Relaxed structures: Hf5GaSn3

A uniaxial stress strained Hf5GaSn3 along [1-100]. Positive strain is tensile. Indices refer to the conventional cell of the ordered crystal (P63/mcm). The atoms and the rest of the lattice relaxed, so that the only stress is the imposed one.

Hf5GaSn3 (P63/mcm), relaxed in PBEsol:
{"group": "P6_3/mcm", "cell": {"a": 8.538, "c": 5.755}, "sites": [["Ga", "2b", 0, 0, 0], ["Hf", "4d", "1/3", "2/3", 0], ["Hf", "6g", 0, 0.2674, 0.75], ["Sn", "6g", 0, 0.3886, 0.25]]}

Hf5GaSn3 (P63/mcm), -0.5% uniaxial strain along [1-100], relaxed in PBEsol:
{"group": "Cmcm", "cell": {"a": 14.715, "b": 8.551, "c": 5.76}, "sites": [["Ga", "4a", 0, 0, 0], ["Hf", "4c", 0, 0.2675, 0.25], ["Hf", "8e", 0.1668, 0.5, 0], ["Hf", "8g", 0.1337, 0.1336, 0.75], ["Sn", "4c", 0, 0.3886, 0.75], ["Sn", "8g", 0.1942, 0.1943, 0.25]]}

Hf5GaSn3 (P63/mcm), -1% uniaxial strain along [1-100], relaxed in PBEsol:
{"group": "Cmcm", "cell": {"a": 14.641, "b": 8.564, "c": 5.765}, "sites": [["Ga", "4a", 0, 0, 0], ["Hf", "4c", 0, 0.2677, 0.25], ["Hf", "8e", 0.167, 0.5, 0], ["Hf", "8g", 0.1337, 0.1334, 0.75], ["Sn", "4c", 0, 0.3885, 0.75], ["Sn", "8g", 0.1942, 0.1944, 0.25]]}

Hf5GaSn3 (P63/mcm), -1.5% uniaxial strain along [1-100], relaxed in PBEsol:
{"group": "Cmcm", "cell": {"a": 14.567, "b": 8.577, "c": 5.771}, "sites": [["Ga", "4a", 0, 0, 0], ["Hf", "4c", 0, 0.268, 0.25], ["Hf", "8e", 0.1671, 0.5, 0], ["Hf", "8g", 0.1337, 0.1333, 0.75], ["Sn", "4c", 0, 0.3883, 0.75], ["Sn", "8g", 0.1941, 0.1944, 0.25]]}

Hf5GaSn3 (P63/mcm), -1.5% uniaxial strain along [1-100], other dimensions held, relaxed in PBEsol:
{"group": "Cmcm", "cell": {"a": 14.567, "b": 8.538, "c": 5.755}, "sites": [["Ga", "4a", 0, 0, 0], ["Hf", "4c", 0, 0.268, 0.25], ["Hf", "8e", 0.167, 0.5, 0], ["Hf", "8g", 0.1338, 0.1335, 0.75], ["Sn", "4c", 0, 0.3883, 0.75], ["Sn", "8g", 0.1941, 0.1943, 0.25]]}
